Relaxed structures: Cd2SeTe

Hydrostatic pressure was applied to Cd2SeTe. The atoms and the lattice relaxed at each pressure.

Cd2SeTe (P3m1), relaxed in LDA (VASP):
{"group": "P3m1", "cell": {"a": 4.398, "c": 7.205}, "sites": [["Cd", "1a", 0, 0, 0.0164], ["Cd", "1b", "1/3", "2/3", 0.4853], ["Se", "1a", 0, 0, 0.3784], ["Te", "1b", "1/3", "2/3", 0.8716]]}

Cd2SeTe (P3m1), at 2 GPa, relaxed in LDA (VASP):
{"group": "P3m1", "cell": {"a": 4.343, "c": 7.126}, "sites": [["Cd", "1a", 0, 0, 0.0171], ["Cd", "1b", "1/3", "2/3", 0.4849], ["Se", "1a", 0, 0, 0.379], ["Te", "1b", "1/3", "2/3", 0.8708]]}

Cd2SeTe (P3m1), at 4 GPa, relaxed in LDA (VASP):
{"group": "P3m1", "cell": {"a": 4.295, "c": 7.062}, "sites": [["Cd", "1a", 0, 0, 0.0178], ["Cd", "1b", "1/3", "2/3", 0.4846], ["Se", "1a", 0, 0, 0.3794], ["Te", "1b", "1/3", "2/3", 0.8699]]}

Cd2SeTe (P3m1), at 8 GPa, relaxed in LDA (VASP):
{"group": "P3m1", "cell": {"a": 4.216, "c": 6.959}, "sites": [["Cd", "1a", 0, 0, 0.0193], ["Cd", "1b", "1/3", "2/3", 0.4841], ["Se", "1a", 0, 0, 0.38], ["Te", "1b", "1/3", "2/3", 0.8683]]}
